Relaxed structures: VTe2

In VTe2, one V atom in 9 was replaced by Ti or Mo. All runs used one cell of 27 atoms, in which the atoms and the lattice relaxed.

VTe2 (P-3m1), spin-polarized, relaxed in r2SCAN+rVV10 (VASP):
{"group": "P-3m1", "cell": {"a": 3.71, "c": 6.543}, "sites": [["Te", "2d", "1/3", "2/3", 0.2553], ["V", "1a", 0, 0, 0]]}

VTe2 (P-3m1), spin-polarized, relaxed in LDA (SIESTA) (doubtful):
{"group": "P-3m1", "cell": {"a": 3.553, "c": 6.37}, "sites": [["Te", "2d", "1/3", "2/3", 0.2658], ["V", "1a", 0, 0, 0]]}

Ti substituting for V in VTe2 (P-3m1), 1 in 9, spin-polarized, relaxed in r2SCAN+rVV10 (VASP):
{"group": "R-3m", "cell": {"a": 11.191, "c": 19.518}, "sites": [["Te", "18h", 0.1033, 0.5517, 0.5847], ["Te", "18h", 0.1098, 0.2195, 0.2443], ["Te", "18h", 0.1109, 0.2218, 0.582], ["Ti", "3a", 0, 0, 0], ["V", "6c", 0, 0, 0.3343], ["V", "18f", 0, 0.3476, 0]]}

Ti substituting for V in VTe2 (P-3m1), 1 in 9, spin-polarized, relaxed in rev-vdW-DF2 (VASP):
{"group": "R-3m", "cell": {"a": 10.933, "c": 19.593}, "sites": [["Te", "18h", 0.1051, 0.5526, 0.5813], ["Te", "18h", 0.1102, 0.2204, 0.2445], ["Te", "18h", 0.1108, 0.2215, 0.5803], ["Ti", "3a", 0, 0, 0], ["V", "6c", 0, 0, 0.3338], ["V", "18f", 0, 0.3428, 0]]}

Ti substituting for V in VTe2 (P-3m1), 1 in 9, spin-polarized, relaxed in LDA (SIESTA) (doubtful):
{"group": "R-3m", "cell": {"a": 10.715, "c": 19.089}, "sites": [["Te", "18h", 0.1054, 0.5527, 0.5794], ["Te", "18h", 0.1104, 0.2209, 0.2423], ["Te", "18h", 0.1107, 0.2213, 0.5786], ["Ti", "3a", 0, 0, 0], ["V", "6c", 0, 0, 0.3331], ["V", "18f", 0, 0.3425, 0]]}
